Relaxed structures: YInAlN3

One point defect at a time was put into YInAlN3: Al vacancy; Al-on-Y antisite. The perfect cell has 36 atoms. Its lattice was held, and the atoms relaxed.

YInAlN3 (P21), relaxed in HSE06:
{"group": "P2_1", "cell": {"a": 6.046, "b": 5.333, "c": 6.053, "beta": 119.59}, "sites": [["Al", "2a", 0.1542, 0.0103, 0.9978], ["In", "2a", 0.1579, 0.5169, 0.6699], ["N", "2a", 0.1167, 0.6581, 0.9792], ["N", "2a", 0.1543, 0.1111, 0.698], ["N", "2a", 0.4707, 0.0889, 0.2975], ["Y", "2a", 0.4855, 0.5268, 0.3113]]}

YInAlN3 (P21), relaxed in r2SCAN+D3(BJ):
{"group": "P2_1", "cell": {"a": 6.043, "b": 5.319, "c": 6.05, "beta": 119.59}, "sites": [["Al", "2a", 0.3459, 0.5102, 0.002], ["In", "2a", 0.3419, 0.0179, 0.3303], ["N", "2a", 0.0303, 0.5875, 0.703], ["N", "2a", 0.3456, 0.6104, 0.3009], ["N", "2a", 0.3845, 0.1585, 0.0213], ["Y", "2a", 0.0149, 0.0273, 0.6893]]}

A neutral Al vacancy in YInAlN3 (P21), 36-atom cell, spin-polarized, relaxed in HSE06:
35
Lattice="-3.0058 5.3331 5.2464 -6.0526 -5.3331 -0.0234 3.0468 -5.3331 5.2697" pbc="T T T"
In -5.072 -5.507 1.758
N -5.014 -3.345 1.763
Al -1.038 -2.701 1.758
N -1.041 -0.824 1.992
N -1.979 -3.508 3.167
In -3.979 -8.101 3.343
N -3.75 -5.938 3.385
Al -1.963 -5.365 3.399
Al -2.008 -0.161 3.444
N -2.142 1.718 3.351
In -3.971 -2.839 3.533
N -3.807 -0.688 3.479
Y -1.036 -7.972 5.125
N -1.078 -5.67 5.107
Y -7.049 -2.918 5.121
N -7.171 -0.59 5.088
N -1.15 -0.48 5.104
N 0.994 -2.95 5.198
Y -1.181 -2.829 5.162
Y -4.928 -5.79 5.295
Y -4.962 -0.13 5.331
Y 1.15 -5.194 5.385
N -4.852 -3.294 5.431
N -4.926 2.167 5.379
In -2.058 -0.084 7.043
N -2.229 2.08 6.969
In -1.946 -5.384 7.102
N -2.211 -3.247 7.134
Al -4.03 -2.78 7.065
N -3.979 -5.902 7.326
N -4.032 -0.882 7.256
N -4.975 -3.497 8.532
N -0.777 -0.511 8.739
Al -5.007 -5.358 8.788
In -0.979 -2.651 8.755

A neutral Al vacancy in YInAlN3 (P21), 36-atom cell, spin-polarized, relaxed in PBEsol:
35
Lattice="-3.0103 5.3268 5.2437 -6.0546 -5.3268 -0.0193 3.0443 -5.3268 5.263" pbc="T T T"
N -5.067 -3.294 1.747
In -5.068 -5.447 1.754
Al -1.033 -2.701 1.766
N -1.023 -0.829 1.996
N -1.976 -3.497 3.187
In -3.965 -8.075 3.332
N -2.123 1.727 3.319
N -3.749 -5.916 3.39
Al -1.951 -5.364 3.404
Al -2.002 -0.141 3.439
In -3.996 -2.838 3.505
N -3.807 -0.68 3.476
Y -1.037 -7.974 5.149
N -1.055 -5.661 5.104
Y -7.072 -2.91 5.094
N -7.164 -0.588 5.087
N -1.145 -0.489 5.106
N 0.979 -2.936 5.18
Y -1.203 -2.824 5.182
Y -4.933 -5.742 5.294
Y -4.963 -0.134 5.324
Y 1.155 -5.196 5.402
N -4.874 -3.293 5.422
N -4.929 2.153 5.391
In -2.054 -0.097 7.048
N -2.229 2.068 6.975
In -1.983 -5.419 7.09
N -2.226 -3.257 7.133
Al -4.044 -2.786 7.062
N -4.038 -0.885 7.245
N -4.009 -5.928 7.298
N -4.982 -3.494 8.536
Al -5.008 -5.373 8.77
In -0.965 -2.669 8.752
N -0.79 -0.514 8.756

A neutral Al vacancy in YInAlN3 (P21), 36-atom cell, spin-polarized, relaxed in r2SCAN:
35
Lattice="-3.0123 5.3447 5.2568 -6.0649 -5.3447 -0.0231 3.0526 -5.3447 5.2799" pbc="T T T"
In -5.083 -5.505 1.765
N -5.051 -3.339 1.76
Al -1.039 -2.709 1.765
N -1.04 -0.837 2.007
N -1.983 -3.521 3.17
In -3.978 -8.115 3.347
N -2.132 1.724 3.335
N -3.752 -5.947 3.396
Al -1.963 -5.379 3.407
Al -2.009 -0.15 3.449
In -3.99 -2.846 3.529
N -3.807 -0.687 3.484
Y -1.038 -7.996 5.142
N -1.076 -5.679 5.111
Y -7.072 -2.921 5.119
N -7.186 -0.582 5.098
N -1.156 -0.475 5.112
N 0.994 -2.951 5.21
Y -1.195 -2.833 5.175
Y -4.937 -5.785 5.312
Y -4.968 -0.132 5.342
Y 1.157 -5.213 5.409
N -4.865 -3.295 5.446
N -4.927 2.174 5.394
N -2.237 2.084 6.991
In -1.961 -5.413 7.114
N -2.224 -3.259 7.147
Al -4.04 -2.786 7.081
In -2.06 -0.088 7.063
N -3.996 -5.932 7.34
N -4.042 -0.89 7.276
N -4.981 -3.511 8.545
Al -5.014 -5.376 8.801
In -0.969 -2.664 8.766
N -0.775 -0.511 8.765

A neutral Al vacancy in YInAlN3 (P21), 36-atom cell, spin-polarized, relaxed in r2SCAN+D3(BJ):
35
Lattice="-3.0046 5.3191 5.2434 -6.0501 -5.3191 -0.0234 3.0455 -5.3191 5.2668" pbc="T T T"
In -5.072 -5.473 1.761
N -5.058 -3.309 1.755
Al -1.035 -2.697 1.76
N -1.035 -0.832 2.004
N -1.979 -3.501 3.162
In -3.967 -8.077 3.34
N -2.117 1.725 3.308
N -3.743 -5.913 3.388
Al -1.957 -5.354 3.4
Al -2.002 -0.145 3.437
In -3.983 -2.836 3.516
N -3.795 -0.681 3.475
Y -1.036 -7.965 5.13
N -1.073 -5.651 5.098
Y -7.055 -2.91 5.1
N -7.168 -0.575 5.088
N -1.152 -0.463 5.099
N 0.993 -2.932 5.203
Y -1.194 -2.819 5.163
Y -4.923 -5.755 5.302
Y -4.954 -0.137 5.329
Y 1.154 -5.191 5.4
N -4.853 -3.274 5.431
N -4.912 2.164 5.38
In -2.053 -0.088 7.047
N -2.23 2.077 6.974
In -1.958 -5.399 7.094
N -2.219 -3.248 7.129
Al -4.03 -2.774 7.064
N -3.986 -5.922 7.325
N -4.03 -0.886 7.26
N -4.97 -3.497 8.521
In -0.965 -2.657 8.742
N -0.775 -0.508 8.744
Al -5.002 -5.356 8.779

A neutral Al-on-Y antisite in YInAlN3 (P21), 36-atom cell, relaxed in HSE06:
36
Lattice="-3.0058 5.3331 5.2464 -6.0526 -5.3331 -0.0234 3.0468 -5.3331 5.2697" pbc="T T T"
N -5.142 -3.191 1.553
In -5.077 -5.403 1.696
Al -1.079 -2.708 1.824
N -1.037 -0.824 2
N -1.946 1.842 3.212
N -1.978 -3.546 3.261
N -3.82 -5.936 3.369
Al -1.996 -5.45 3.43
In -3.982 -2.767 3.4
Al -1.988 -0.032 3.422
In -3.926 -8.114 3.488
N -3.808 -0.586 3.453
N -1.193 -6.052 5.082
N -7.165 -0.643 5.08
N -1.11 -0.421 5.099
Al -1.068 -8.001 5.194
Y -7.101 -2.895 5.182
Y -1.091 -2.725 5.165
Y 1.04 -5.556 5.325
Y -4.902 -5.495 5.295
Y -5.018 -0.079 5.317
N -4.856 -3.204 5.439
N 1.117 -3.158 5.409
N -5.131 2.308 5.388
Al -3.996 -8.041 7.001
In -2.019 -5.451 7.027
N -2.17 -3.269 7.056
Al -3.986 -2.726 7.133
In -2.053 -0.078 7.057
N -2.253 2.074 7.078
N -4.043 -0.841 7.223
N -4.027 -6.15 7.267
In -0.928 -2.727 8.722
N -0.729 -0.539 8.708
Al -4.931 -5.37 8.755
N -4.817 -3.424 8.76

A neutral Al-on-Y antisite in YInAlN3 (P21), 36-atom cell, relaxed in PBEsol:
36
Lattice="-3.0103 5.3268 5.2437 -6.0546 -5.3268 -0.0193 3.0443 -5.3268 5.263" pbc="T T T"
N -5.146 -3.186 1.553
In -5.077 -5.4 1.693
Al -1.087 -2.706 1.82
N -1.04 -0.819 1.988
N -1.947 1.844 3.218
N -1.984 -3.536 3.267
N -3.823 -5.93 3.371
Al -1.997 -5.44 3.428
In -3.995 -2.766 3.409
Al -1.989 -0.034 3.419
In -3.936 -8.11 3.487
N -3.813 -0.582 3.459
N -1.188 -6.043 5.075
N -7.16 -0.648 5.077
N -1.101 -0.426 5.091
Al -1.068 -7.995 5.191
Y -7.105 -2.893 5.188
Y -1.094 -2.719 5.166
Y -4.906 -5.488 5.289
Y 1.036 -5.537 5.315
Y -5.022 -0.075 5.312
N -4.87 -3.208 5.443
N 1.105 -3.163 5.407
N -5.143 2.297 5.392
Al -4.001 -8.033 6.999
In -2.019 -5.441 7.017
In -2.054 -0.085 7.046
N -2.175 -3.258 7.051
Al -3.997 -2.724 7.129
N -2.262 2.073 7.068
N -4.052 -0.835 7.212
N -4.032 -6.139 7.256
Al -4.936 -5.364 8.747
In -0.935 -2.727 8.727
N -0.734 -0.535 8.706
N -4.824 -3.42 8.758

A neutral Al-on-Y antisite in YInAlN3 (P21), 36-atom cell, relaxed in r2SCAN:
36
Lattice="-3.0123 5.3447 5.2568 -6.0649 -5.3447 -0.0231 3.0526 -5.3447 5.2799" pbc="T T T"
N -5.157 -3.193 1.548
In -5.089 -5.416 1.697
Al -1.087 -2.713 1.826
N -1.043 -0.831 2.007
N -1.945 1.842 3.212
N -1.982 -3.559 3.262
N -3.823 -5.95 3.373
Al -1.999 -5.46 3.435
In -3.995 -2.776 3.409
Al -1.99 -0.031 3.427
In -3.935 -8.136 3.491
N -3.81 -0.586 3.463
N -1.198 -6.067 5.085
N -7.18 -0.647 5.086
N -1.113 -0.419 5.103
Al -1.07 -8.016 5.202
Y -7.115 -2.905 5.193
Y -1.098 -2.729 5.173
Y 1.041 -5.561 5.337
Y -4.909 -5.511 5.305
Y -5.027 -0.078 5.33
N 1.118 -3.158 5.424
N -5.149 2.317 5.405
N -4.863 -3.212 5.46
Al -4.004 -8.055 7.015
In -2.021 -5.463 7.041
N -2.177 -3.273 7.072
In -2.057 -0.082 7.07
N -2.268 2.079 7.089
Al -3.995 -2.732 7.151
N -4.054 -0.848 7.243
N -4.036 -6.166 7.287
In -0.929 -2.734 8.744
N -0.724 -0.535 8.728
Al -4.937 -5.379 8.773
N -4.819 -3.434 8.779

A neutral Al-on-Y antisite in YInAlN3 (P21), 36-atom cell, relaxed in r2SCAN+D3(BJ):
36
Lattice="-3.0046 5.3191 5.2434 -6.0501 -5.3191 -0.0234 3.0455 -5.3191 5.2668" pbc="T T T"
N -5.144 -3.176 1.542
In -5.076 -5.393 1.691
Al -1.086 -2.701 1.819
N -1.04 -0.824 2.002
N -1.941 1.835 3.203
N -1.98 -3.54 3.251
N -3.813 -5.921 3.361
Al -1.995 -5.434 3.426
In -3.989 -2.767 3.4
Al -1.986 -0.032 3.418
In -3.925 -8.103 3.479
N -3.801 -0.583 3.455
N -1.196 -6.032 5.073
N -7.162 -0.645 5.073
N -1.11 -0.414 5.09
Al -1.067 -7.977 5.189
Y -7.096 -2.898 5.18
Y -1.097 -2.72 5.158
Y -4.895 -5.492 5.291
Y 1.038 -5.533 5.324
Y -5.015 -0.081 5.318
N -4.849 -3.196 5.447
N 1.116 -3.136 5.409
N -5.138 2.309 5.391
Al -3.992 -8.017 6.998
In -2.015 -5.437 7.024
N -2.17 -3.253 7.057
Al -3.984 -2.721 7.133
In -2.051 -0.086 7.052
N -2.264 2.07 7.072
N -4.043 -0.843 7.225
N -4.024 -6.134 7.271
In -0.925 -2.722 8.725
N -0.721 -0.527 8.706
Al -4.923 -5.353 8.752
N -4.805 -3.416 8.758
